Relaxed structures: HfCoAl

In HfCoAl, one Co atom in 9 (9-fold site) was replaced by Zn, Ga or Ru. All runs used one cell of 27 atoms, in which the atoms and the lattice relaxed.

HfCoAl (P31m), relaxed in r2SCAN:
{"group": "P31m", "cell": {"a": 6.884, "c": 3.324}, "sites": [["Al", "3c", 0, 0.7482, 0.5001], ["Co", "1a", 0, 0, 0.0003], ["Co", "2b", "1/3", "2/3", 0.4997], ["Hf", "3c", 0, 0.4089, 0.0001]]}

HfCoAl (P31m), relaxed in PBEsol:
{"group": "P31m", "cell": {"a": 6.809, "c": 3.356}, "sites": [["Al", "3c", 0, 0.7483, 0.5001], ["Co", "1a", 0, 0, 0.0003], ["Co", "2b", "1/3", "2/3", 0.4996], ["Hf", "3c", 0, 0.4095, 0]]}

HfCoAl (P31m), relaxed in r2SCAN+rVV10:
{"group": "P31m", "cell": {"a": 6.867, "c": 3.315}, "sites": [["Al", "3c", 0, 0.7481, 0.5001], ["Co", "1a", 0, 0, 0.0002], ["Co", "2b", "1/3", "2/3", 0.4997], ["Hf", "3c", 0, 0.4088, 0]]}

Zn substituting for Co (9-fold site) in HfCoAl (P31m), 1 in 9, relaxed in r2SCAN:
{"group": "R3", "cell": {"a": 11.874, "c": 10.198}, "sites": [["Al", "9b", 0.1654, 0.7493, 0.4973], ["Al", "9b", 0.1664, 0.7503, 0.835], ["Al", "9b", 0.1666, 0.7484, 0.1675], ["Co", "3a", 0, 0, 0.1715], ["Co", "3a", 0, 0, 0.4975], ["Co", "9b", 0.0002, 0.3313, 0.8333], ["Co", "9b", 0.0027, 0.667, 0.6666], ["Hf", "9b", 0.0602, 0.1967, 0.3335], ["Hf", "9b", 0.0609, 0.2022, 0.0071], ["Hf", "9b", 0.0619, 0.2041, 0.6596], ["Zn", "3a", 0, 0, 0.8311]]}

Zn substituting for Co (9-fold site) in HfCoAl (P31m), 1 in 9, relaxed in PBEsol:
{"group": "R3", "cell": {"a": 11.793, "c": 10.209}, "sites": [["Al", "9b", 0.1661, 0.7496, 0.4974], ["Al", "9b", 0.1669, 0.7505, 0.8346], ["Al", "9b", 0.1671, 0.7486, 0.1678], ["Co", "3a", 0, 0, 0.1703], ["Co", "3a", 0, 0, 0.4986], ["Co", "9b", 0, 0.6689, 0.9999], ["Co", "9b", 0.0003, 0.3316, 0.8333], ["Hf", "9b", 0.0601, 0.1963, 0.3336], ["Hf", "9b", 0.0613, 0.2028, 0.0071], ["Hf", "9b", 0.0619, 0.2045, 0.6595], ["Zn", "3a", 0, 0, 0.8313]]}

Zn substituting for Co (9-fold site) in HfCoAl (P31m), 1 in 9, relaxed in r2SCAN+rVV10:
{"group": "R3", "cell": {"a": 11.851, "c": 10.158}, "sites": [["Al", "9b", 0.1656, 0.7493, 0.164], ["Al", "9b", 0.1666, 0.7504, 0.5016], ["Al", "9b", 0.1668, 0.7485, 0.8342], ["Co", "3a", 0, 0, 0.1642], ["Co", "3a", 0, 0, 0.8382], ["Co", "9b", 0.0003, 0.3313, 0.5], ["Co", "9b", 0.0026, 0.6669, 0.3333], ["Hf", "9b", 0.0603, 0.1967, 0.0002], ["Hf", "9b", 0.061, 0.2022, 0.6737], ["Hf", "9b", 0.062, 0.2041, 0.3264], ["Zn", "3a", 0, 0, 0.4977]]}

Ga substituting for Co (9-fold site) in HfCoAl (P31m), 1 in 9, relaxed in r2SCAN:
{"group": "R3", "cell": {"a": 11.826, "c": 10.31}, "sites": [["Al", "9b", 0.1643, 0.7497, 0.4972], ["Al", "9b", 0.1653, 0.7506, 0.8359], ["Al", "9b", 0.1659, 0.7481, 0.1666], ["Co", "3a", 0, 0, 0.1734], ["Co", "3a", 0, 0, 0.4956], ["Co", "9b", 0.0001, 0.331, 0.8332], ["Co", "9b", 0.0037, 0.6685, 0.6666], ["Ga", "3a", 0, 0, 0.8316], ["Hf", "9b", 0.0597, 0.1967, 0.3332], ["Hf", "9b", 0.0603, 0.2021, 0.0089], ["Hf", "9b", 0.0614, 0.2043, 0.6583]]}

Ga substituting for Co (9-fold site) in HfCoAl (P31m), 1 in 9, relaxed in PBEsol:
{"group": "R3", "cell": {"a": 11.743, "c": 10.327}, "sites": [["Al", "9b", 0.165, 0.7501, 0.1641], ["Al", "9b", 0.1657, 0.751, 0.5022], ["Al", "9b", 0.1665, 0.7484, 0.8334], ["Co", "3a", 0, 0, 0.1627], ["Co", "3a", 0, 0, 0.8392], ["Co", "9b", 0.0003, 0.3312, 0.4999], ["Co", "9b", 0.0032, 0.6682, 0.3332], ["Ga", "3a", 0, 0, 0.4989], ["Hf", "9b", 0.0597, 0.1965, 0.9999], ["Hf", "9b", 0.0605, 0.2024, 0.6756], ["Hf", "9b", 0.0611, 0.204, 0.3249]]}

Ga substituting for Co (9-fold site) in HfCoAl (P31m), 1 in 9, relaxed in r2SCAN+rVV10:
{"group": "R3", "cell": {"a": 11.804, "c": 10.27}, "sites": [["Al", "9b", 0.1645, 0.7497, 0.4971], ["Al", "9b", 0.1655, 0.7506, 0.8358], ["Al", "9b", 0.1661, 0.7482, 0.1667], ["Co", "3a", 0, 0, 0.1732], ["Co", "3a", 0, 0, 0.4958], ["Co", "9b", 0.0002, 0.3309, 0.8332], ["Co", "9b", 0.0036, 0.6684, 0.6666], ["Ga", "3a", 0, 0, 0.8315], ["Hf", "9b", 0.0598, 0.1968, 0.3332], ["Hf", "9b", 0.0604, 0.2021, 0.0087], ["Hf", "9b", 0.0615, 0.2043, 0.6584]]}

Ru substituting for Co (9-fold site) in HfCoAl (P31m), 1 in 9, relaxed in r2SCAN:
{"group": "R3", "cell": {"a": 11.962, "c": 10.027}, "sites": [["Al", "9b", 0.1654, 0.7513, 0.4994], ["Al", "9b", 0.1679, 0.75, 0.1685], ["Al", "9b", 0.168, 0.7497, 0.832], ["Co", "3a", 0, 0, 0.1629], ["Co", "3a", 0, 0, 0.5042], ["Co", "9b", 0, 0.3333, 0.8334], ["Co", "9b", 0.0023, 0.6678, 0.9999], ["Hf", "9b", 0.0594, 0.1943, 0.3329], ["Hf", "9b", 0.062, 0.2003, 0.6649], ["Hf", "9b", 0.0626, 0.2013, 0.0022], ["Ru", "3a", 0, 0, 0.8333]]}

Ru substituting for Co (9-fold site) in HfCoAl (P31m), 1 in 9, relaxed in PBEsol:
{"group": "R3", "cell": {"a": 11.87, "c": 10.052}, "sites": [["Al", "9b", 0.1657, 0.7516, 0.166], ["Al", "9b", 0.1684, 0.7503, 0.8354], ["Al", "9b", 0.1685, 0.7498, 0.4984], ["Co", "3a", 0, 0, 0.1717], ["Co", "3a", 0, 0, 0.8288], ["Co", "9b", 0.0001, 0.3332, 0.8335], ["Co", "9b", 0.0027, 0.6679, 0.6666], ["Hf", "9b", 0.0593, 0.1939, 0.9996], ["Hf", "9b", 0.062, 0.2006, 0.3319], ["Hf", "9b", 0.0627, 0.2017, 0.6684], ["Ru", "3a", 0, 0, 0.5001]]}

Ru substituting for Co (9-fold site) in HfCoAl (P31m), 1 in 9, relaxed in r2SCAN+rVV10:
{"group": "R3", "cell": {"a": 11.938, "c": 9.989}, "sites": [["Al", "9b", 0.1656, 0.7514, 0.166], ["Al", "9b", 0.1681, 0.7501, 0.8352], ["Al", "9b", 0.1682, 0.7498, 0.4986], ["Co", "3a", 0, 0, 0.171], ["Co", "3a", 0, 0, 0.8294], ["Co", "9b", 0, 0.3333, 0.5001], ["Co", "9b", 0.0024, 0.6678, 0.6666], ["Hf", "9b", 0.0595, 0.1942, 0.9996], ["Hf", "9b", 0.0621, 0.2004, 0.3316], ["Hf", "9b", 0.0627, 0.2015, 0.6688], ["Ru", "3a", 0, 0, 0.5]]}
